Relaxed structures: Ti3Ga5

One point defect at a time was put into Ti3Ga5: Ga-on-Ti antisite (next to 10 Ga and 2 Ti); Ga vacancy (site 1 of 4); Ga vacancy (site 4 of 4). The perfect cell has 32 atoms. Its lattice was held, and the atoms relaxed.

Ti3Ga5 (Pmmm), relaxed in PBEsol:
{"group": "Pmmm", "cell": {"a": 3.809, "b": 3.961, "c": 8.042}, "sites": [["Ga", "1c", 0, 0, 0.5], ["Ga", "1f", 0.5, 0.5, 0], ["Ga", "1h", 0.5, 0.5, 0.5], ["Ga", "2r", 0, 0.5, 0.2348], ["Ti", "1a", 0, 0, 0], ["Ti", "2s", 0.5, 0, 0.2693]]}

A neutral Ga-on-Ti antisite (next to 10 Ga and 2 Ti) in Ti3Ga5 (Pmmm), 32-atom cell, relaxed in r2SCAN:
{"group": "Fmm2", "cell": {"a": 7.987, "b": 15.328, "c": 16.147}, "sites": [["Ga", "4a", 0, 0, 0.9916], ["Ga", "8b", 0.25, 0.25, 0.1261], ["Ga", "8b", 0.25, 0.25, 0.3763], ["Ga", "8c", 0, 0.1249, 0.1234], ["Ga", "8c", 0, 0.1252, 0.627], ["Ga", "8d", 0.242, 0, 0.3708], ["Ga", "8d", 0.2461, 0, 0.1222], ["Ga", "16e", 0.2474, 0.1252, 0.4942], ["Ga", "16e", 0.2492, 0.1256, 0.2583], ["Ti", "4a", 0, 0, 0.2368], ["Ti", "4a", 0, 0, 0.5129], ["Ti", "4a", 0, 0, 0.742], ["Ti", "8c", 0, 0.1231, 0.8777], ["Ti", "8c", 0, 0.1245, 0.3767], ["Ti", "8c", 0, 0.2476, 0.743], ["Ti", "8c", 0, 0.2496, 0.5099]]}

A neutral Ga-on-Ti antisite (next to 10 Ga and 2 Ti) in Ti3Ga5 (Pmmm), 32-atom cell, relaxed in PBEsol:
{"group": "Fmm2", "cell": {"a": 7.923, "b": 15.235, "c": 16.084}, "sites": [["Ga", "4a", 0, 0, 0.0084], ["Ga", "8b", 0.25, 0.25, 0.1238], ["Ga", "8b", 0.25, 0.25, 0.374], ["Ga", "8c", 0, 0.1248, 0.8763], ["Ga", "8c", 0, 0.1249, 0.373], ["Ga", "8d", 0.2421, 0, 0.629], ["Ga", "8d", 0.2466, 0, 0.8775], ["Ga", "16e", 0.2475, 0.1253, 0.5058], ["Ga", "16e", 0.2492, 0.1256, 0.7419], ["Ti", "4a", 0, 0, 0.2575], ["Ti", "4a", 0, 0, 0.4877], ["Ti", "4a", 0, 0, 0.7625], ["Ti", "8c", 0, 0.1233, 0.1224], ["Ti", "8c", 0, 0.1244, 0.6234], ["Ti", "8c", 0, 0.2476, 0.2571], ["Ti", "8c", 0, 0.2493, 0.4902]]}

A neutral Ga vacancy (site 1 of 4) in Ti3Ga5 (Pmmm), 32-atom cell, relaxed in r2SCAN:
{"group": "Fmmm", "cell": {"a": 7.987, "b": 15.328, "c": 16.147}, "sites": [["Ga", "4b", 0, 0, 0.5], ["Ga", "8h", 0, 0.2484, 0.5], ["Ga", "16j", 0.25, 0.25, 0.1312], ["Ga", "16k", 0.25, 0.1247, 0.25], ["Ga", "16n", 0.2448, 0, 0.1304], ["Ga", "16o", 0.2406, 0.1175, 0], ["Ti", "8c", 0, 0.25, 0.25], ["Ti", "8i", 0, 0, 0.2496], ["Ti", "16m", 0, 0.1249, 0.3845], ["Ti", "16m", 0, 0.1274, 0.1165]]}

A neutral Ga vacancy (site 1 of 4) in Ti3Ga5 (Pmmm), 32-atom cell, relaxed in PBEsol:
{"group": "Fmmm", "cell": {"a": 7.923, "b": 15.235, "c": 16.084}, "sites": [["Ga", "4a", 0, 0, 0], ["Ga", "8h", 0, 0.2484, 0], ["Ga", "16j", 0.25, 0.25, 0.1309], ["Ga", "16k", 0.25, 0.1247, 0.25], ["Ga", "16n", 0.2448, 0, 0.3695], ["Ga", "16o", 0.24, 0.1174, 0.5], ["Ti", "8c", 0, 0.25, 0.25], ["Ti", "8i", 0, 0, 0.2503], ["Ti", "16m", 0, 0.1248, 0.1156], ["Ti", "16m", 0, 0.1272, 0.383]]}

A neutral Ga vacancy (site 4 of 4) in Ti3Ga5 (Pmmm), 32-atom cell, relaxed in r2SCAN:
{"group": "Fmm2", "cell": {"a": 7.987, "b": 15.328, "c": 16.147}, "sites": [["Ga", "4a", 0, 0, 0.1313], ["Ga", "4a", 0, 0, 0.6335], ["Ga", "4a", 0, 0, 0.8677], ["Ga", "8b", 0.25, 0.25, 0.0024], ["Ga", "8c", 0, 0.1221, 0.2544], ["Ga", "8c", 0, 0.1223, 0.4974], ["Ga", "8c", 0, 0.1224, 0.0011], ["Ga", "8c", 0, 0.1246, 0.7501], ["Ga", "8c", 0, 0.2483, 0.3685], ["Ga", "8c", 0, 0.2487, 0.1326], ["Ga", "8d", 0.2417, 0, 0.4935], ["Ti", "8b", 0.25, 0.25, 0.2493], ["Ti", "8d", 0.2448, 0, 0.2513], ["Ti", "16e", 0.2468, 0.1293, 0.884], ["Ti", "16e", 0.2488, 0.1231, 0.6157]]}

A neutral Ga vacancy (site 4 of 4) in Ti3Ga5 (Pmmm), 32-atom cell, relaxed in PBEsol:
{"group": "Fmm2", "cell": {"a": 7.923, "b": 15.235, "c": 16.084}, "sites": [["Ga", "4a", 0, 0, 0.3686], ["Ga", "4a", 0, 0, 0.6321], ["Ga", "4a", 0, 0, 0.8665], ["Ga", "8b", 0.25, 0.25, 0.4979], ["Ga", "8c", 0, 0.122, 0.2454], ["Ga", "8c", 0, 0.1223, 0.4991], ["Ga", "8c", 0, 0.1224, 0.0026], ["Ga", "8c", 0, 0.1245, 0.7499], ["Ga", "8c", 0, 0.2487, 0.3676], ["Ga", "8c", 0, 0.2487, 0.1313], ["Ga", "8d", 0.2415, 0, 0.0063], ["Ti", "8b", 0.25, 0.25, 0.2508], ["Ti", "8d", 0.2447, 0, 0.2485], ["Ti", "16e", 0.2473, 0.129, 0.6164], ["Ti", "16e", 0.2489, 0.1232, 0.884]]}
